Relaxed structures: TaNbC2

In TaNbC2, every Nb atom was replaced by Ti, V, Hf or W. Each began in the structure of TaNbC2, and the atoms and the lattice relaxed within its symmetry.

TaTiC2 (P-6m2), relaxed in PBE (VASP):
{"group": "P-6m2", "cell": {"a": 3.67, "c": 4.354}, "sites": [["C", "1a", 0, 0, 0], ["C", "1d", "1/3", "2/3", 0.5], ["Ta", "1c", "1/3", "2/3", 0], ["Ti", "1b", 0, 0, 0.5]]}

TaVC2 (P-6m2), relaxed in PBE (VASP):
{"group": "P-6m2", "cell": {"a": 3.612, "c": 4.272}, "sites": [["C", "1a", 0, 0, 0], ["C", "1d", "1/3", "2/3", 0.5], ["Ta", "1c", "1/3", "2/3", 0], ["V", "1b", 0, 0, 0.5]]}

TaHfC2 (P-6m2), relaxed in PBE (VASP):
{"group": "P-6m2", "cell": {"a": 3.778, "c": 4.508}, "sites": [["C", "1a", 0, 0, 0], ["C", "1d", "1/3", "2/3", 0.5], ["Hf", "1b", 0, 0, 0.5], ["Ta", "1c", "1/3", "2/3", 0]]}

TaWC2 (P-6m2), relaxed in PBE (VASP):
{"group": "P-6m2", "cell": {"a": 3.671, "c": 4.349}, "sites": [["C", "1a", 0, 0, 0], ["C", "1d", "1/3", "2/3", 0.5], ["Ta", "1c", "1/3", "2/3", 0], ["W", "1b", 0, 0, 0.5]]}

TaHfC2 (P-6m2), held on the lattice of TaNbC2, relaxed in PBE (VASP):
{"group": "P-6m2", "cell": {"a": 3.712, "c": 4.426}, "sites": [["C", "1a", 0, 0, 0], ["C", "1d", "1/3", "2/3", 0.5], ["Hf", "1b", 0, 0, 0.5], ["Ta", "1c", "1/3", "2/3", 0]]}
